Relaxed structures: GaIn4P2As3

Biaxial strain was applied to GaIn4P2As3 in the (001) plane. Positive strain is tensile. Indices refer to the conventional cell of the ordered crystal (Imm2). On the tetragonal axes of the simpler crystal in which In and Ga aren't told apart, (001) is of the type {001}. The atoms and the rest of the lattice relaxed, so that the only stress is the imposed one.

GaIn4P2As3 (Imm2), relaxed in SOGGA11 (VASP):
{"group": "Imm2", "cell": {"a": 4.211, "b": 4.225, "c": 29.876}, "sites": [["As", "2b", 0, 0.5, 0.0534], ["As", "2b", 0, 0.5, 0.2413], ["As", "2b", 0, 0.5, 0.8478], ["Ga", "2a", 0, 0, 0.1972], ["In", "2a", 0, 0, 0.0006], ["In", "2a", 0, 0, 0.4011], ["In", "2a", 0, 0, 0.6066], ["In", "2a", 0, 0, 0.7949], ["P", "2b", 0, 0.5, 0.4507], ["P", "2b", 0, 0.5, 0.6564]]}

GaIn4P2As3 (Imm2), relaxed in HISS (our DFT code):
{"group": "Imm2", "cell": {"a": 4.157, "b": 4.166, "c": 29.613}, "sites": [["As", "2a", 0, 0, 0.0527], ["As", "2a", 0, 0, 0.2429], ["As", "2a", 0, 0, 0.8485], ["Ga", "2b", 0, 0.5, 0.1975], ["In", "2b", 0, 0.5, 0.0002], ["In", "2b", 0, 0.5, 0.4013], ["In", "2b", 0, 0.5, 0.6054], ["In", "2b", 0, 0.5, 0.7959], ["P", "2a", 0, 0, 0.4506], ["P", "2a", 0, 0, 0.655]]}

GaIn4P2As3 (Imm2), relaxed in HSE06 (our DFT code):
{"group": "Imm2", "cell": {"a": 4.187, "b": 4.197, "c": 29.805}, "sites": [["As", "2a", 0, 0, 0.0527], ["As", "2a", 0, 0, 0.2428], ["As", "2a", 0, 0, 0.8485], ["Ga", "2b", 0, 0.5, 0.1975], ["In", "2b", 0, 0.5, 0.0002], ["In", "2b", 0, 0.5, 0.4013], ["In", "2b", 0, 0.5, 0.6054], ["In", "2b", 0, 0.5, 0.7959], ["P", "2a", 0, 0, 0.4506], ["P", "2a", 0, 0, 0.655]]}

GaIn4P2As3 (Imm2), relaxed in LDA (CP2K):
{"group": "Imm2", "cell": {"a": 4.148, "b": 4.16, "c": 29.439}, "sites": [["As", "2b", 0, 0.5, 0.0528], ["As", "2b", 0, 0.5, 0.2426], ["As", "2b", 0, 0.5, 0.8484], ["Ga", "2a", 0, 0, 0.1974], ["In", "2a", 0, 0, 0.0002], ["In", "2a", 0, 0, 0.4014], ["In", "2a", 0, 0, 0.6056], ["In", "2a", 0, 0, 0.7958], ["P", "2b", 0, 0.5, 0.4507], ["P", "2b", 0, 0.5, 0.6552]]}

GaIn4P2As3 (Imm2), +1% biaxial strain in the (001) plane, relaxed in r2SCAN (our DFT code):
{"group": "Imm2", "cell": {"a": 4.231, "b": 4.241, "c": 29.457}, "sites": [["As", "2b", 0, 0.5, 0.0528], ["As", "2b", 0, 0.5, 0.2426], ["As", "2b", 0, 0.5, 0.8484], ["Ga", "2a", 0, 0, 0.1975], ["In", "2a", 0, 0, 0.0002], ["In", "2a", 0, 0, 0.4012], ["In", "2a", 0, 0, 0.6056], ["In", "2a", 0, 0, 0.7957], ["P", "2b", 0, 0.5, 0.4506], ["P", "2b", 0, 0.5, 0.6553]]}

GaIn4P2As3 (Imm2), +1% biaxial strain in the (001) plane, relaxed in PBEsol (our DFT code):
{"group": "Imm2", "cell": {"a": 4.218, "b": 4.228, "c": 29.301}, "sites": [["As", "2b", 0, 0.5, 0.0528], ["As", "2b", 0, 0.5, 0.2425], ["As", "2b", 0, 0.5, 0.8484], ["Ga", "2a", 0, 0, 0.1973], ["In", "2a", 0, 0, 0.0002], ["In", "2a", 0, 0, 0.4014], ["In", "2a", 0, 0, 0.6057], ["In", "2a", 0, 0, 0.7957], ["P", "2b", 0, 0.5, 0.4507], ["P", "2b", 0, 0.5, 0.6552]]}

GaIn4P2As3 (Imm2), +1% biaxial strain in the (001) plane, relaxed in HISS (our DFT code):
{"group": "Imm2", "cell": {"a": 4.198, "b": 4.208, "c": 29.312}, "sites": [["As", "2b", 0, 0.5, 0.0527], ["As", "2b", 0, 0.5, 0.2429], ["As", "2b", 0, 0.5, 0.8485], ["Ga", "2a", 0, 0, 0.1975], ["In", "2a", 0, 0, 0.0002], ["In", "2a", 0, 0, 0.4013], ["In", "2a", 0, 0, 0.6054], ["In", "2a", 0, 0, 0.7959], ["P", "2b", 0, 0.5, 0.4506], ["P", "2b", 0, 0.5, 0.655]]}

GaIn4P2As3 (Imm2), +1% biaxial strain in the (001) plane, relaxed in HSE06 (our DFT code):
{"group": "Imm2", "cell": {"a": 4.229, "b": 4.239, "c": 29.501}, "sites": [["As", "2a", 0, 0, 0.0527], ["As", "2a", 0, 0, 0.2428], ["As", "2a", 0, 0, 0.8485], ["Ga", "2b", 0, 0.5, 0.1974], ["In", "2b", 0, 0.5, 0.0001], ["In", "2b", 0, 0.5, 0.4013], ["In", "2b", 0, 0.5, 0.6054], ["In", "2b", 0, 0.5, 0.7959], ["P", "2a", 0, 0, 0.4507], ["P", "2a", 0, 0, 0.655]]}

GaIn4P2As3 (Imm2), +1% biaxial strain in the (001) plane, relaxed in LDA (CP2K):
{"group": "Imm2", "cell": {"a": 4.19, "b": 4.201, "c": 29.121}, "sites": [["As", "2a", 0, 0, 0.0528], ["As", "2a", 0, 0, 0.2425], ["As", "2a", 0, 0, 0.8484], ["Ga", "2b", 0, 0.5, 0.1973], ["In", "2b", 0, 0.5, 0.0002], ["In", "2b", 0, 0.5, 0.4014], ["In", "2b", 0, 0.5, 0.6056], ["In", "2b", 0, 0.5, 0.7958], ["P", "2a", 0, 0, 0.4507], ["P", "2a", 0, 0, 0.6552]]}

GaIn4P2As3 (Imm2), +2% biaxial strain in the (001) plane, relaxed in r2SCAN (our DFT code):
{"group": "Imm2", "cell": {"a": 4.273, "b": 4.283, "c": 29.14}, "sites": [["As", "2b", 0, 0.5, 0.0529], ["As", "2b", 0, 0.5, 0.2425], ["As", "2b", 0, 0.5, 0.8484], ["Ga", "2a", 0, 0, 0.1975], ["In", "2a", 0, 0, 0.0002], ["In", "2a", 0, 0, 0.4013], ["In", "2a", 0, 0, 0.6057], ["In", "2a", 0, 0, 0.7957], ["P", "2b", 0, 0.5, 0.4507], ["P", "2b", 0, 0.5, 0.6553]]}

GaIn4P2As3 (Imm2), +2% biaxial strain in the (001) plane, relaxed in PBEsol (our DFT code):
{"group": "Imm2", "cell": {"a": 4.259, "b": 4.27, "c": 28.971}, "sites": [["As", "2b", 0, 0.5, 0.0529], ["As", "2b", 0, 0.5, 0.2425], ["As", "2b", 0, 0.5, 0.8484], ["Ga", "2a", 0, 0, 0.1973], ["In", "2a", 0, 0, 0.0002], ["In", "2a", 0, 0, 0.4014], ["In", "2a", 0, 0, 0.6057], ["In", "2a", 0, 0, 0.7957], ["P", "2b", 0, 0.5, 0.4507], ["P", "2b", 0, 0.5, 0.6552]]}

GaIn4P2As3 (Imm2), +2% biaxial strain in the (001) plane, relaxed in HISS (our DFT code):
{"group": "Imm2", "cell": {"a": 4.24, "b": 4.249, "c": 29.009}, "sites": [["As", "2b", 0, 0.5, 0.0527], ["As", "2b", 0, 0.5, 0.2428], ["As", "2b", 0, 0.5, 0.8485], ["Ga", "2a", 0, 0, 0.1975], ["In", "2a", 0, 0, 0.0001], ["In", "2a", 0, 0, 0.4013], ["In", "2a", 0, 0, 0.6054], ["In", "2a", 0, 0, 0.7959], ["P", "2b", 0, 0.5, 0.4506], ["P", "2b", 0, 0.5, 0.655]]}

GaIn4P2As3 (Imm2), +2% biaxial strain in the (001) plane, relaxed in HSE06 (our DFT code):
{"group": "Imm2", "cell": {"a": 4.271, "b": 4.281, "c": 29.193}, "sites": [["As", "2b", 0, 0.5, 0.0527], ["As", "2b", 0, 0.5, 0.2428], ["As", "2b", 0, 0.5, 0.8485], ["Ga", "2a", 0, 0, 0.1974], ["In", "2a", 0, 0, 0.0001], ["In", "2a", 0, 0, 0.4014], ["In", "2a", 0, 0, 0.6055], ["In", "2a", 0, 0, 0.7959], ["P", "2b", 0, 0.5, 0.4507], ["P", "2b", 0, 0.5, 0.655]]}

GaIn4P2As3 (Imm2), +2% biaxial strain in the (001) plane, relaxed in LDA (CP2K):
{"group": "Imm2", "cell": {"a": 4.231, "b": 4.243, "c": 28.788}, "sites": [["As", "2a", 0, 0, 0.0528], ["As", "2a", 0, 0, 0.2425], ["As", "2a", 0, 0, 0.8484], ["Ga", "2b", 0, 0.5, 0.1973], ["In", "2b", 0, 0.5, 0.0002], ["In", "2b", 0, 0.5, 0.4014], ["In", "2b", 0, 0.5, 0.6057], ["In", "2b", 0, 0.5, 0.7957], ["P", "2a", 0, 0, 0.4507], ["P", "2a", 0, 0, 0.6552]]}

GaIn4P2As3 (Imm2), +3% biaxial strain in the (001) plane, relaxed in r2SCAN (our DFT code):
{"group": "Imm2", "cell": {"a": 4.315, "b": 4.325, "c": 28.816}, "sites": [["As", "2b", 0, 0.5, 0.0529], ["As", "2b", 0, 0.5, 0.2425], ["As", "2b", 0, 0.5, 0.8484], ["Ga", "2a", 0, 0, 0.1974], ["In", "2a", 0, 0, 0.0002], ["In", "2a", 0, 0, 0.4013], ["In", "2a", 0, 0, 0.6057], ["In", "2a", 0, 0, 0.7957], ["P", "2b", 0, 0.5, 0.4507], ["P", "2b", 0, 0.5, 0.6553]]}

GaIn4P2As3 (Imm2), +3% biaxial strain in the (001) plane, relaxed in PBEsol (our DFT code):
{"group": "Imm2", "cell": {"a": 4.301, "b": 4.312, "c": 28.635}, "sites": [["As", "2b", 0, 0.5, 0.0529], ["As", "2b", 0, 0.5, 0.2424], ["As", "2b", 0, 0.5, 0.8484], ["Ga", "2a", 0, 0, 0.1973], ["In", "2a", 0, 0, 0.0002], ["In", "2a", 0, 0, 0.4014], ["In", "2a", 0, 0, 0.6058], ["In", "2a", 0, 0, 0.7956], ["P", "2b", 0, 0.5, 0.4507], ["P", "2b", 0, 0.5, 0.6553]]}

GaIn4P2As3 (Imm2), +3% biaxial strain in the (001) plane, relaxed in SOGGA11 (VASP):
{"group": "Imm2", "cell": {"a": 4.337, "b": 4.351, "c": 28.647}, "sites": [["As", "2b", 0, 0.5, 0.0536], ["As", "2b", 0, 0.5, 0.2408], ["As", "2b", 0, 0.5, 0.8477], ["Ga", "2a", 0, 0, 0.1971], ["In", "2a", 0, 0, 0.0006], ["In", "2a", 0, 0, 0.4011], ["In", "2a", 0, 0, 0.6071], ["In", "2a", 0, 0, 0.7945], ["P", "2b", 0, 0.5, 0.4507], ["P", "2b", 0, 0.5, 0.6567]]}

GaIn4P2As3 (Imm2), +3% biaxial strain in the (001) plane, relaxed in HISS (our DFT code):
{"group": "Imm2", "cell": {"a": 4.282, "b": 4.291, "c": 28.701}, "sites": [["As", "2a", 0, 0, 0.0527], ["As", "2a", 0, 0, 0.2428], ["As", "2a", 0, 0, 0.8485], ["Ga", "2b", 0, 0.5, 0.1975], ["In", "2b", 0, 0.5, 0.0001], ["In", "2b", 0, 0.5, 0.4014], ["In", "2b", 0, 0.5, 0.6055], ["In", "2b", 0, 0.5, 0.7959], ["P", "2a", 0, 0, 0.4507], ["P", "2a", 0, 0, 0.655]]}

GaIn4P2As3 (Imm2), +3% biaxial strain in the (001) plane, relaxed in HSE06 (our DFT code):
{"group": "Imm2", "cell": {"a": 4.313, "b": 4.323, "c": 28.879}, "sites": [["As", "2a", 0, 0, 0.0527], ["As", "2a", 0, 0, 0.2427], ["As", "2a", 0, 0, 0.8485], ["Ga", "2b", 0, 0.5, 0.1974], ["In", "2b", 0, 0.5, 0.0001], ["In", "2b", 0, 0.5, 0.4014], ["In", "2b", 0, 0.5, 0.6055], ["In", "2b", 0, 0.5, 0.7959], ["P", "2a", 0, 0, 0.4507], ["P", "2a", 0, 0, 0.655]]}

GaIn4P2As3 (Imm2), +3% biaxial strain in the (001) plane, relaxed in LDA (CP2K):
{"group": "Imm2", "cell": {"a": 4.273, "b": 4.284, "c": 28.455}, "sites": [["As", "2b", 0, 0.5, 0.0529], ["As", "2b", 0, 0.5, 0.2424], ["As", "2b", 0, 0.5, 0.8484], ["Ga", "2a", 0, 0, 0.1973], ["In", "2a", 0, 0, 0.0002], ["In", "2a", 0, 0, 0.4014], ["In", "2a", 0, 0, 0.6057], ["In", "2a", 0, 0, 0.7957], ["P", "2b", 0, 0.5, 0.4507], ["P", "2b", 0, 0.5, 0.6552]]}

GaIn4P2As3 (Imm2), +3% biaxial strain in the (001) plane, other dimensions held, relaxed in r2SCAN (our DFT code):
{"group": "Imm2", "cell": {"a": 4.315, "b": 4.325, "c": 29.769}, "sites": [["As", "2b", 0, 0.5, 0.0527], ["As", "2b", 0, 0.5, 0.2428], ["As", "2b", 0, 0.5, 0.8485], ["Ga", "2a", 0, 0, 0.1975], ["In", "2a", 0, 0, 0.0002], ["In", "2a", 0, 0, 0.4013], ["In", "2a", 0, 0, 0.6054], ["In", "2a", 0, 0, 0.7959], ["P", "2b", 0, 0.5, 0.4507], ["P", "2b", 0, 0.5, 0.655]]}

GaIn4P2As3 (Imm2), +3% biaxial strain in the (001) plane, other dimensions held, relaxed in PBEsol (our DFT code):
{"group": "Imm2", "cell": {"a": 4.301, "b": 4.312, "c": 29.619}, "sites": [["As", "2a", 0, 0, 0.0527], ["As", "2a", 0, 0, 0.2427], ["As", "2a", 0, 0, 0.8485], ["Ga", "2b", 0, 0.5, 0.1974], ["In", "2b", 0, 0.5, 0.0002], ["In", "2b", 0, 0.5, 0.4014], ["In", "2b", 0, 0.5, 0.6055], ["In", "2b", 0, 0.5, 0.7959], ["P", "2a", 0, 0, 0.4507], ["P", "2a", 0, 0, 0.655]]}

GaIn4P2As3 (Imm2), +3% biaxial strain in the (001) plane, other dimensions held, relaxed in HISS (our DFT code):
{"group": "Imm2", "cell": {"a": 4.282, "b": 4.291, "c": 29.613}, "sites": [["As", "2a", 0, 0, 0.0526], ["As", "2a", 0, 0, 0.2431], ["As", "2a", 0, 0, 0.8486], ["Ga", "2b", 0, 0.5, 0.1975], ["In", "2b", 0, 0.5, 0.0001], ["In", "2b", 0, 0.5, 0.4013], ["In", "2b", 0, 0.5, 0.6052], ["In", "2b", 0, 0.5, 0.7961], ["P", "2a", 0, 0, 0.4507], ["P", "2a", 0, 0, 0.6548]]}

GaIn4P2As3 (Imm2), +3% biaxial strain in the (001) plane, other dimensions held, relaxed in HSE06 (our DFT code):
{"group": "Imm2", "cell": {"a": 4.313, "b": 4.323, "c": 29.805}, "sites": [["As", "2b", 0, 0.5, 0.0526], ["As", "2b", 0, 0.5, 0.243], ["As", "2b", 0, 0.5, 0.8486], ["Ga", "2a", 0, 0, 0.1975], ["In", "2a", 0, 0, 0.0001], ["In", "2a", 0, 0, 0.4014], ["In", "2a", 0, 0, 0.6053], ["In", "2a", 0, 0, 0.7961], ["P", "2b", 0, 0.5, 0.4507], ["P", "2b", 0, 0.5, 0.6548]]}

GaIn4P2As3 (Imm2), +3% biaxial strain in the (001) plane, other dimensions held, relaxed in LDA (CP2K):
{"group": "Imm2", "cell": {"a": 4.273, "b": 4.284, "c": 29.439}, "sites": [["As", "2a", 0, 0, 0.0527], ["As", "2a", 0, 0, 0.2428], ["As", "2a", 0, 0, 0.8485], ["Ga", "2b", 0, 0.5, 0.1974], ["In", "2b", 0, 0.5, 0.0002], ["In", "2b", 0, 0.5, 0.4014], ["In", "2b", 0, 0.5, 0.6054], ["In", "2b", 0, 0.5, 0.7959], ["P", "2a", 0, 0, 0.4507], ["P", "2a", 0, 0, 0.6549]]}
